Relaxed structures: ScTaS2

Biaxial strain was applied to ScTaS2 in the (11-20) plane. Positive strain is tensile. The atoms and the rest of the lattice relaxed, so that the only stress is the imposed one.

ScTaS2 (P-3m1), +1.5% biaxial strain in the (11-20) plane, relaxed in PBE (GPAW):
{"group": "C2/m", "cell": {"a": 5.824, "b": 3.267, "c": 6.962, "beta": 90.0}, "sites": [["S", "4i", 0.1706, 0.5, 0.744], ["Sc", "2a", 0, 0, 0], ["Ta", "2c", 0, 0, 0.5]]}

ScTaS2 (P-3m1), +3% biaxial strain in the (11-20) plane, relaxed in PBE (GPAW):
{"group": "C2/m", "cell": {"a": 5.91, "b": 3.233, "c": 7.065, "beta": 90.0}, "sites": [["S", "4i", 0.1734, 0.5, 0.7426], ["Sc", "2a", 0, 0, 0], ["Ta", "2c", 0, 0, 0.5]]}

ScTaS2 (P-3m1), +4.5% biaxial strain in the (11-20) plane, relaxed in PBE (GPAW):
{"group": "C2/m", "cell": {"a": 5.996, "b": 3.208, "c": 7.168, "beta": 90.0}, "sites": [["S", "4i", 0.1755, 0.5, 0.741], ["Sc", "2a", 0, 0, 0], ["Ta", "2c", 0, 0, 0.5]]}

ScTaS2 (P-3m1), +4.5% biaxial strain in the (11-20) plane, other dimensions held, relaxed in PBE (GPAW):
{"group": "C2/m", "cell": {"a": 5.996, "b": 3.313, "c": 7.168, "beta": 90.0}, "sites": [["S", "4i", 0.1718, 0.5, 0.7396], ["Sc", "2a", 0, 0, 0], ["Ta", "2c", 0, 0, 0.5]]}
